ZrAuCuNi3 (R3m)

This crystal was modelled from ZrAuCu4 (F-43m) by replacing 75% of the Cu by Ni in an ordered pattern.

We optimised the atoms and lattice with plane-wave r2SCAN in VASP, keeping the symmetry. We then ran HLE17 (VASP) on the result. For comparison we relaxed it with the machine-learned potential SevenNet-0.

Computing times, on virtual CPUs of a shared Intel Xeon server
Method | k-points | One run
r2SCAN (VASP) | 9×9×9 | not given
r2SCAN (GPAW) | 9×9×9 | 3 min on 8 CPUs
HLE17 (VASP) | 9×9×9 | not given
SevenNet-0 | n/a | under 1 s on 1 CPU
PBEsol+DMFT (w2dynamics) | 12×12×12 | not given
One run is the wall time to compute the 6-atom cell from scratch, at fixed geometry with those k-points, plus any analysis of its bands, orbitals and charges, which differs between methods. DMFT's k-points and times are for primitive cells, which can have fewer atoms, and one run covers its bands and all the iterations of its loop.

The properties listed below are for a state with no moment on Ni. HLE17 is the meta-GGA TPSS with its exchange raised by a quarter and its correlation halved, for band gaps. The density of states is a broadened average over interpolated bands, and can be 20% or more from the value at the Fermi level itself. A review of the runs doubts the density of states, as the average over energy may be far from the value at the Fermi level itself, and can even change the other way.

The crystal is trigonal (R3m). Its primitive cell in fractional coordinates:
a, b, c = 4.828, 4.828, 4.807 Å; α, β, γ = 59.85°, 59.85°, 60°
Ni 0.3757 0.8749 0.3737
Ni 0.3757 0.3757 0.3737
Ni 0.8749 0.3757 0.3737
Cu 0.3762 0.3762 0.8713
Zr 0.9979 0.9979 0.0062
Au 0.7495 0.7495 0.7514

Property | r2SCAN | SevenNet-0 | HLE17
Formation energy (eV/atom) | −0.404 | −0.385 | n/a
Volume per atom (Å³) | 13.17 | 13.58 | n/a
Bulk modulus (GPa) | n/a | 169 | n/a
Density of states within 0.4 eV of E_F (states/eV per atom) | 0.53 | n/a | 0.48

It has no band gap in r2SCAN, and the states at the Fermi level are mainly Ni d. Dynamical mean-field theory (PBEsol+DMFT in w2dynamics; U = 8.5 eV and J = 0.93 eV on Ni d) describes the paramagnet at 600 K. Such results depend on U and J. The paramagnet is a Fermi liquid. It has a mass enhancement of 1.4 and no large unscreened d moment.

At 0 K, SevenNet-0 finds no imaginary vibration in a supercell of 48 atoms.